Tetragonal Na2MgBr2Cl2 from first principles

Na2MgBr2Cl2 was derived from Cs2MgCl4 (I4/mmm) by replacing 50% of the Cl by Br in an ordered pattern, then replacing Cs by Na.

How was it computed?
Structure relaxed by HSE06 in our DFT code. Relaxed separately: r2SCAN (our DFT code) and r2SCAN+SOC (our DFT code).

Computing times, on virtual CPUs of a shared AMD EPYC server
Method | k-points | One run
HSE06 (our DFT code) | 6×6×6 | 29 s on 4 CPUs
HSE06 (VASP) | 3×3×3 | not given
r2SCAN (our DFT code) | 6×6×6 | 27 s on 1 CPU
r2SCAN+SOC (our DFT code) | 6×6×6 | 38 s on 1 CPU
MN12-L (VASP) | 6×6×6 | not given
DD-RSH-CAM (VASP) | 3×3×3 | not given
HSE06+BSE (VASP) | 6×6×6 | not given
One run is the wall time to compute the 7-atom cell from scratch, at fixed geometry with those k-points, plus any analysis of its bands, orbitals and charges, which differs between methods. One run of DD-RSH-CAM (VASP) leaves out the run for its permittivity. Semilocal runs correct the energies, forces and stresses of HSE06 (VASP) for a coarse k-mesh, and a single run's time leaves them out. The time of a method with +BSE in its name includes its semilocal bands and screening, but not the run whose gap it borrows.

A machine-learned potential finds that this structure, once disturbed, distorts and gains at least 41 meV per atom. The formation energy's elemental references include the Br2 molecule.

Where are the atoms?
data_Na2MgBr2Cl2
_symmetry_space_group_name_H-M 'I4/mmm'
_symmetry_Int_Tables_number 139
_cell_length_a 4.893
_cell_length_b 4.893
_cell_length_c 15.413
_cell_angle_alpha 90
_cell_angle_beta 90
_cell_angle_gamma 90
loop_
_atom_site_label
_atom_site_fract_x
_atom_site_fract_y
_atom_site_fract_z
Mg1 0 0 0
Cl1 0 0.5 0
Br1 0 0 0.1722
Na1 0 0 0.3599

What does the calculation predict?
Property | Method and value
Band gap (eV) | HSE06 gives 5.03, r2SCAN gives 4.61, r2SCAN+SOC gives 4.58
Formation energy (eV/atom) | HSE06 gives −1.765, r2SCAN gives −1.907, r2SCAN+SOC gives −1.905
Volume per atom (Å³) | HSE06 gives 26.36, r2SCAN gives 26.04, r2SCAN+SOC gives 26.05
Harmonic-mean electron mass (m_e) | HSE06 gives 0.348, r2SCAN gives 0.360, r2SCAN+SOC gives 0.360

In HSE06 the gap is indirect; the conduction edge is mainly Na s, Br s and Cl s. The hybrid DD-RSH-CAM in the program VASP disagrees on the band gap, giving 6.95 eV. Local-orbital LDA in the program SIESTA disagrees on the volume per atom, giving 24.17 Å³. Excitons were added by the Bethe-Salpeter equation (HSE06+BSE, in VASP), on PBEsol bands moved rigidly to the gap of HSE06. In tests, such excitons' binding energies lay up to 35% above those of published calculations. The ions are held still. In a polar crystal their screening weakens the real binding, at times severalfold if it is well under 1 eV. The equation's k-mesh and limited bands can put its refractive index 5% off, or 10% near the absorption edge. HSE06's gap is often 1 to 3 eV too narrow in a wide-gap crystal, and about 1 eV in a thin film, which puts the excitons too low by as much, and an index up to 15% too high. In HSE06+BSE, the lowest direct exciton's binding energy is 0.64 eV, the lowest bright exciton's energy is 4.54 eV and the mean refractive index at 589 nm is 1.85. The binding energy counts from the smallest direct gap, and that exciton is bright.

What is known of its stability?
At 0 K, PBEsol in our DFT code finds it unstable, with imaginary vibration at the zone centre (down to 57i cm⁻¹).